Relaxed structures: PtPd3Ni4

In PtPd3Ni4, one Pd atom in 12 (next to 8 Ni and 4 Pd) was replaced by Zn or Au. All runs used one cell of 32 atoms, in which the atoms and the lattice relaxed.

PtPd3Ni4 (C2/m), spin-polarized, relaxed in r2SCAN:
{"group": "C2/m", "cell": {"a": 5.408, "b": 5.402, "c": 7.611, "beta": 110.72}, "sites": [["Ni", "8j", 0.1252, 0.2502, 0.7506], ["Pd", "2a", 0, 0, 0], ["Pd", "4i", 0.2493, 0.5, 0.5016], ["Pt", "2b", 0, 0.5, 0]]}

PtPd3Ni4 (started in C2/m), spin-polarized, relaxed in PBEsol (doubtful: it relaxed to a cell whose proportions differ from the given one's by over 8%):
{"group": "Fmmm", "cell": {"a": 5.333, "b": 5.335, "c": 14.247}, "sites": [["Ni", "16j", 0.25, 0.25, 0.1248], ["Pd", "4a", 0, 0, 0], ["Pd", "8i", 0, 0, 0.2497], ["Pt", "4b", 0, 0, 0.5]]}

Zn substituting for Pd (next to 8 Ni and 4 Pd) in PtPd3Ni4 (C2/m), 1 in 12, spin-polarized, relaxed in r2SCAN (doubtful: the cells may differ in a second way, such as a distortion that only some of them made, so their differences needn't come from the stated change):
32
Lattice="-0.0014 7.6026 -0.0007 7.6026 -0.0014 -0.0007 -1.8997 -1.8997 -7.1703" pbc="T T T"
Pt 0.002 -0.001 -7.127
Pd 5.703 1.901 -7.145
Pt 3.799 3.803 -7.128
Pd 1.901 5.703 -7.138
Ni 1.907 0 -5.38
Ni 5.703 0.013 -5.383
Ni -0.011 1.916 -5.376
Ni 3.815 1.901 -5.383
Ni 1.881 3.8 -5.376
Ni 5.716 3.789 -5.377
Ni -0.002 5.683 -5.376
Ni 3.8 5.707 -5.381
Pd -0.033 0.033 -3.577
Pd 3.83 0.028 -3.592
Pd 1.901 1.9 -3.603
Zn 5.702 1.9 -3.588
Pd -0.029 3.773 -3.565
Pd 3.834 3.767 -3.578
Pd 1.9 5.702 -3.59
Pd 5.701 5.701 -3.604
Ni 1.91 0.01 -1.796
Ni 5.694 0.002 -1.792
Ni -0.001 1.896 -1.786
Ni 3.804 1.892 -1.792
Ni 1.902 3.79 -1.792
Ni 5.697 3.8 -1.787
Ni -0.012 5.704 -1.792
Ni 3.81 5.711 -1.796
Pt 1.898 5.7 -0.057
Pd 0.001 -0.002 -0.023
Pt 5.703 1.901 -0.047
Pd 3.799 3.802 -0.023

Zn substituting for Pd (next to 8 Ni and 4 Pd) in PtPd3Ni4 (C2/m), 1 in 12, spin-polarized, relaxed in PBEsol (doubtful: it relaxed to a cell whose proportions differ from the given one's by over 8%):
32
Lattice="-0.0007 7.5151 0.0004 7.5151 -0.0007 0.0004 -1.879 -1.879 -7.1428" pbc="T T T"
Pt 0 -0.001 -7.136
Pt 3.756 -0.002 -7.128
Pt 3.756 3.758 -7.135
Pd 1.877 5.635 -7.131
Ni 1.869 0.003 -5.352
Ni 5.646 0.015 -5.364
Ni -0.017 1.888 -5.36
Ni 3.773 1.888 -5.364
Ni 5.645 3.741 -5.36
Ni 3.761 5.627 -5.351
Ni 1.868 3.753 -5.349
Ni -0.005 5.626 -5.349
Pd -0.032 0.032 -3.567
Pd 3.79 0.032 -3.581
Pd 1.879 1.878 -3.572
Zn 5.636 1.878 -3.582
Pd -0.033 3.725 -3.554
Pd 3.789 3.725 -3.566
Pd 1.878 5.636 -3.574
Pd 5.635 5.636 -3.572
Ni 1.887 0.003 -1.793
Ni 5.629 0.016 -1.78
Ni -0.017 1.871 -1.778
Ni 3.774 1.871 -1.78
Ni 5.629 3.74 -1.778
Ni 1.885 3.754 -1.791
Ni -0.004 5.643 -1.791
Ni 3.76 5.644 -1.793
Pd 0.001 -0.001 -0.007
Pd 0.001 3.759 -0.015
Pd 3.756 3.758 -0.007
Pt 1.879 5.637 -0.012

Au substituting for Pd (next to 8 Ni and 4 Pd) in PtPd3Ni4 (C2/m), 1 in 12, spin-polarized, relaxed in r2SCAN (doubtful: the cells may differ in a second way, such as a distortion that only some of them made, so their differences needn't come from the stated change):
32
Lattice="0.0159 7.6592 -0.0006 7.6592 0.0159 -0.0006 -1.9182 -1.9182 -7.1538" pbc="T T T"
Pt 0.001 0 -7.098
Pd 1.918 1.921 -7.133
Pt 3.838 3.838 -7.099
Pd 5.758 5.755 -7.133
Ni 1.92 0.006 -5.375
Ni 5.739 -0.018 -5.383
Ni 0.035 1.919 -5.381
Ni 3.803 1.918 -5.383
Ni 1.92 3.832 -5.374
Ni 5.757 3.872 -5.382
Ni 0.011 5.741 -5.374
Ni 3.844 5.758 -5.375
Pd 3.814 -0.008 -3.602
Pd 1.919 1.919 -3.554
Au 5.749 1.927 -3.616
Pd 0.025 3.846 -3.603
Pd 1.927 5.748 -3.62
Pd 5.757 5.756 -3.554
Pd 0.014 -0.014 -3.53
Pd 3.824 3.851 -3.531
Ni 1.919 0.011 -1.782
Ni 5.739 -0.011 -1.776
Ni 0.026 1.922 -1.772
Ni 3.811 1.917 -1.776
Ni 1.917 3.828 -1.779
Ni 5.759 3.864 -1.773
Ni 0.006 5.739 -1.779
Ni 3.848 5.757 -1.782
Pt 5.748 1.926 -0.055
Pt 1.928 5.749 -0.055
Pd 3.83 0.008 -0.029
Pd 0.008 3.83 -0.02

Au substituting for Pd (next to 8 Ni and 4 Pd) in PtPd3Ni4 (C2/m), 1 in 12, spin-polarized, relaxed in PBEsol (doubtful: it relaxed to a cell whose proportions differ from the given one's by over 8%):
32
Lattice="-0.0008 7.5612 0.0005 7.5612 -0.0008 0.0005 -1.8906 -1.8906 -7.1288" pbc="T T T"
Pt 0 -0.001 -7.122
Pd 5.671 1.89 -7.116
Pt 3.779 3.78 -7.122
Pd 1.889 5.67 -7.125
Ni 1.89 0.001 -5.356
Ni 5.67 -0.028 -5.362
Ni 0.027 1.891 -5.36
Ni 3.753 1.889 -5.362
Ni 1.889 3.778 -5.354
Ni 5.671 3.807 -5.359
Ni -0.003 5.67 -5.354
Ni 3.781 5.67 -5.356
Pd 0.014 -0.015 -3.558
Pd 3.766 -0.015 -3.563
Pd 1.89 1.89 -3.565
Au 5.67 1.889 -3.571
Pd 0.014 3.795 -3.56
Pd 3.765 3.794 -3.558
Pd 1.889 5.67 -3.569
Pd 5.67 5.67 -3.564
Ni 1.894 -0.002 -1.774
Ni 5.667 -0.022 -1.769
Ni 0.021 1.894 -1.767
Ni 3.759 1.886 -1.769
Ni 1.887 3.782 -1.772
Ni 5.674 3.801 -1.766
Ni 0.001 5.668 -1.772
Ni 3.779 5.674 -1.774
Pd 0.001 0 -0.011
Pt 5.67 1.889 -0.006
Pd 3.78 3.781 -0.011
Pt 1.89 5.671 0
